Relaxed structures: VFe2Al

In VFe2Al, one Fe atom in 16 was replaced by Mn, Zn or Pt. All runs used one cell of 32 atoms, in which the atoms and the lattice relaxed.

Mn substituting for Fe in VFe2Al (Fm-3m), 1 in 16, relaxed in PBEsol:
{"group": "F-43m", "cell": {"a": 11.289}, "sites": [["Al", "16e", 0.1254, 0.1254, 0.6254], ["Al", "16e", 0.1254, 0.1254, 0.1254], ["Fe", "4b", 0, 0, 0.5], ["Fe", "4c", 0.25, 0.25, 0.25], ["Fe", "4d", 0.25, 0.25, 0.75], ["Fe", "24f", 0, 0, 0.2506], ["Fe", "24g", 0.0004, 0.25, 0.25], ["Mn", "4a", 0, 0, 0], ["V", "16e", 0.1242, 0.1242, 0.8758], ["V", "16e", 0.1248, 0.1248, 0.3752]]}

Mn substituting for Fe in VFe2Al (Fm-3m), 1 in 16, relaxed in r2SCAN:
{"group": "F-43m", "cell": {"a": 11.325}, "sites": [["Al", "16e", 0.1253, 0.1253, 0.1253], ["Al", "16e", 0.1254, 0.1254, 0.6254], ["Fe", "4b", 0, 0, 0.5], ["Fe", "4c", 0.25, 0.25, 0.25], ["Fe", "4d", 0.25, 0.25, 0.75], ["Fe", "24f", 0, 0, 0.2507], ["Fe", "24g", 0.0004, 0.25, 0.25], ["Mn", "4a", 0, 0, 0], ["V", "16e", 0.1243, 0.1243, 0.8757], ["V", "16e", 0.1248, 0.1248, 0.3752]]}

Zn substituting for Fe in VFe2Al (Fm-3m), 1 in 16, relaxed in PBEsol:
{"group": "F-43m", "cell": {"a": 11.324}, "sites": [["Al", "16e", 0.1241, 0.1241, 0.6241], ["Al", "16e", 0.1263, 0.1263, 0.1263], ["Fe", "4b", 0, 0, 0.5], ["Fe", "4c", 0.25, 0.25, 0.25], ["Fe", "4d", 0.25, 0.25, 0.75], ["Fe", "24f", 0, 0, 0.2499], ["Fe", "24g", 0.0002, 0.25, 0.75], ["V", "16e", 0.1245, 0.1245, 0.3755], ["V", "16e", 0.1279, 0.1279, 0.8721], ["Zn", "4a", 0, 0, 0]]}

Zn substituting for Fe in VFe2Al (Fm-3m), 1 in 16, relaxed in r2SCAN:
{"group": "F-43m", "cell": {"a": 11.359}, "sites": [["Al", "16e", 0.1243, 0.1243, 0.6243], ["Al", "16e", 0.1263, 0.1263, 0.1263], ["Fe", "4b", 0, 0, 0.5], ["Fe", "4c", 0.25, 0.25, 0.25], ["Fe", "4d", 0.25, 0.25, 0.75], ["Fe", "24f", 0, 0, 0.2501], ["Fe", "24g", 0.0001, 0.25, 0.75], ["V", "16e", 0.1245, 0.1245, 0.3755], ["V", "16e", 0.1275, 0.1275, 0.8725], ["Zn", "4a", 0, 0, 0]]}
